Relaxed structures: GeSSe

A uniaxial stress strained GeSSe along [1-100]. Positive strain is tensile. The atoms and the rest of the lattice relaxed, so that the only stress is the imposed one.

GeSSe (P3m1), -0.5% uniaxial strain along [1-100], relaxed in PBE+D3(BJ):
{"group": "Cm", "cell": {"a": 6.053, "b": 3.516, "c": 5.863, "beta": 90.06}, "sites": [["Ge", "2a", 0.3336, 0, 0.008], ["S", "2a", 0.1671, 0.5, 0.244], ["Se", "2a", 0.4993, 0.5, 0.748]]}

GeSSe (P3m1), +0.5% uniaxial strain along [1-100], relaxed in PBE+D3(BJ):
{"group": "Cm", "cell": {"a": 6.114, "b": 3.508, "c": 5.837, "beta": 90.04}, "sites": [["Ge", "2a", 0.1669, 0.5, 0.0078], ["S", "2a", 0.3333, 0, 0.2444], ["Se", "2a", 0.4998, 0.5, 0.7478]]}

GeSSe (P3m1), +1% uniaxial strain along [1-100], relaxed in PBE+D3(BJ):
{"group": "Cm", "cell": {"a": 6.144, "b": 3.504, "c": 5.827, "beta": 90.1}, "sites": [["Ge", "2a", 0.1672, 0.5, 0.0078], ["S", "2a", 0.3332, 0, 0.2446], ["Se", "2a", 0.4996, 0.5, 0.7477]]}

GeSSe (P3m1), +1% uniaxial strain along [1-100], other dimensions held, relaxed in PBE+D3(BJ):
{"group": "Cm", "cell": {"a": 6.144, "b": 3.512, "c": 5.846, "beta": 90.0}, "sites": [["Ge", "2a", 0.167, 0.5, 0.9922], ["S", "2a", 0.333, 0, 0.7563], ["Se", "2a", 0, 0, 0.2514]]}
